Trigonal Li4SSe from first principles

The starting structure is that of Li2Se (Fm-3m), with half of the Se replaced by S in one ordered arrangement.

How was it computed?
The geometry is from PBE (GPAW, 400 eV cutoff) under symmetry constraints. Single-point runs followed with the hybrid HSE06 (VASP). Values from the machine-learned potential PET-OMat-S follow a separate relaxation.

Computing times, on virtual CPUs of a shared server
Method | k-points | One run
PBE (GPAW) | 7×7×7 | 96 s on 1 CPU
revTPSS (VASP) | 7×7×7 | not given
HSE06 (VASP) | 4×4×4 | not given
PET-OMat-S | n/a | under 1 s on 1 CPU
One run is the wall time to compute the 6-atom cell from scratch, at fixed geometry with those k-points, plus any analysis of its bands, orbitals and charges, which differs between methods.

The formation energy's elemental references include the S8 molecule.

Where are the atoms?
data_Li4SSe
_symmetry_space_group_name_H-M 'R-3m'
_symmetry_Int_Tables_number 166
_cell_length_a 4.155
_cell_length_b 4.155
_cell_length_c 20.34
_cell_angle_alpha 90
_cell_angle_beta 90
_cell_angle_gamma 120
loop_
_atom_site_label
_atom_site_fract_x
_atom_site_fract_y
_atom_site_fract_z
Li1 0 0 0.128
Li2 0 0 0.3781
S1 0 0 0.5
Se1 0 0 0

What does the calculation predict?
Band gap (eV): PBE gives 3.01, HSE06 gives 3.90
Formation energy (eV/atom): PBE gives −1.304, PET-OMat-S gives −1.311
Volume per atom (Å³): PBE gives 16.90, PET-OMat-S gives 16.68
Bulk modulus (GPa): PBE gives 38, PET-OMat-S gives 38
Harmonic-mean electron mass (m_e): PBE gives 0.392
Harmonic-mean hole mass (m_e): PBE gives 0.65
Shear modulus (GPa): PBE gives 29, PET-OMat-S gives 27
Debye temperature from elasticity (K): PBE gives 457, PET-OMat-S gives 444
Highest TO phonon at Γ (cm⁻¹): PBE gives 401, PET-OMat-S gives 397

In PBE the gap is indirect; the valence edge is mainly Se p; the conduction edge is mainly Li p.

What is known of its stability?
At 0 K, PBE finds no imaginary vibration at the zone centre.